Relaxed structures: ZnHgSeTe

Films of ZnHgSeTe with (11-20) faces were cut to different thicknesses. Each has the bulk's composition, and bare surfaces. Indices refer to the conventional cell of the ordered crystal (R3m). The in-plane lattice was held at the bulk's, and all atoms relaxed.

ZnHgSeTe (R3m), relaxed in r2SCAN (VASP):
{"group": "R3m", "cell": {"a": 4.319, "c": 21.516}, "sites": [["Hg", "3a", 0, 0, 0.5075], ["Se", "3a", 0, 0, 0.6306], ["Te", "3a", 0, 0, 0.1173], ["Zn", "3a", 0, 0, 0.9947]]}

The (11-20) surface of ZnHgSeTe (R3m), 4.3 Å film, relaxed in r2SCAN (VASP):
8
Lattice="7.5931 0.0039 0 -2.4609 7.0653 0 0 0 15.1453" pbc="T T F"
Te 4.114 2.588 6.038
Se -1.117 5.975 6.57
Zn 6.189 3.663 7.213
Hg 3.592 0.147 7.27
Zn 7.419 0.131 7.932
Hg 2.362 3.68 7.875
Se 0.114 2.442 8.576
Te 2.883 6.12 9.107

The (11-20) surface of ZnHgSeTe (R3m), 4.3 Å film, relaxed in PBEsol (GPAW):
8
Lattice="7.526 0.0027 0 -2.4402 7.0058 0 0 0 15.1453" pbc="T T F"
Te 4.075 2.568 6.051
Se -1.109 5.93 6.542
Zn 6.14 3.63 7.211
Hg 3.558 0.139 7.263
Zn 7.36 0.127 7.934
Hg 2.338 3.642 7.882
Se 0.111 2.427 8.603
Te 2.855 6.071 9.095

The (11-20) surface of ZnHgSeTe (R3m), 6.4 Å film, relaxed in r2SCAN (VASP):
12
Lattice="7.5931 0.0039 0 -2.4609 7.0653 0 0 0 17.2906" pbc="T T F"
Te 3.99 2.762 6.106
Se -1.313 6.028 6.553
Hg 3.445 0.159 6.812
Zn 6.244 3.668 7.094
Se 0.127 2.488 8.645
Hg 2.871 3.34 8.645
Te 2.807 6.163 8.645
Zn -2.256 6.956 8.645
Zn 6.244 3.668 10.197
Hg 3.445 0.159 10.479
Se -1.313 6.028 10.737
Te 3.99 2.762 11.185

The (11-20) surface of ZnHgSeTe (R3m), 6.4 Å film, relaxed in PBEsol (GPAW):
12
Lattice="7.526 0.0027 0 -2.4402 7.0058 0 0 0 17.2906" pbc="T T F"
Te 3.946 2.753 6.132
Se -1.299 5.98 6.55
Hg 3.425 0.165 6.836
Zn 6.185 3.633 7.112
Se 0.138 2.447 8.645
Hg 2.796 3.31 8.645
Te 2.793 6.107 8.645
Zn -2.217 6.875 8.645
Zn 6.185 3.633 10.178
Hg 3.425 0.165 10.455
Se -1.299 5.98 10.74
Te 3.946 2.753 11.158

The (11-20) surface of ZnHgSeTe (R3m), 8.6 Å film, relaxed in r2SCAN (VASP):
16
Lattice="7.5931 0.0039 0 -2.4609 7.0653 0 0 0 19.4359" pbc="T T F"
Te 4.055 2.702 5.926
Se -1.274 6.056 6.654
Hg 3.504 0.209 6.993
Zn 6.138 3.693 7.178
Hg 2.55 3.463 8.148
Zn -2.289 7.003 8.645
Se 0.044 2.515 8.68
Te 2.774 6.167 8.847
Te 4.005 2.635 10.589
Zn -1.059 3.47 10.791
Se -1.186 6.048 10.756
Hg 1.32 6.996 11.287
Zn 7.369 0.161 12.258
Hg 2.273 3.741 12.443
Se -0.044 2.523 12.782
Te 2.825 6.234 13.51

The (11-20) surface of ZnHgSeTe (R3m), 8.6 Å film, relaxed in PBEsol (GPAW):
16
Lattice="7.526 0.0027 0 -2.4402 7.0058 0 0 0 19.4359" pbc="T T F"
Te 4.011 2.697 5.954
Se -1.276 6.017 6.657
Hg 3.463 0.22 7.006
Zn 6.087 3.664 7.192
Hg 2.549 3.397 8.21
Se 0.048 2.489 8.695
Zn -2.271 6.942 8.66
Te 2.749 6.11 8.836
Te 3.969 2.607 10.6
Se -1.172 5.992 10.741
Zn -1.051 3.439 10.776
Hg 1.329 6.9 11.226
Zn 7.307 0.161 12.244
Hg 2.243 3.723 12.43
Se -0.056 2.514 12.779
Te 2.791 6.2 13.482
